Relaxed structures: CaSO4

Films of CaSO4 with (110) faces were cut to different thicknesses. Each has the bulk's composition, and bare surfaces. Indices refer to the conventional cell of the ordered crystal (F-43m). The in-plane lattice was held at the bulk's, and all atoms relaxed.

The (110) surface of CaSO4 (F-43m), 12.0 Å film, relaxed in PBEsol (GPAW):
24
Lattice="5.9925 0 0 0 8.4747 0 0 0 24.3972" pbc="T T F"
O 1.789 3.522 8.463
O 4.203 3.522 8.463
O 2.996 5.64 8.74
S 2.996 4.186 9.033
O 0 0.181 9.132
Ca 0 2.442 9.086
O 2.996 4.047 10.527
S 0 8.427 10.602
Ca 2.996 6.347 10.954
O 1.214 7.708 11.035
O 4.779 7.708 11.035
O 0 1.357 11.209
O 2.996 5.594 13.188
Ca 0 2.11 13.443
O 1.782 3.47 13.363
O 4.21 3.47 13.363
S 2.996 4.19 13.795
O 0 8.284 13.87
O 2.996 4.419 15.265
Ca 2.996 6.679 15.312
S 0 8.423 15.364
O 0 1.402 15.657
O 1.207 7.759 15.934
O 4.786 7.759 15.934
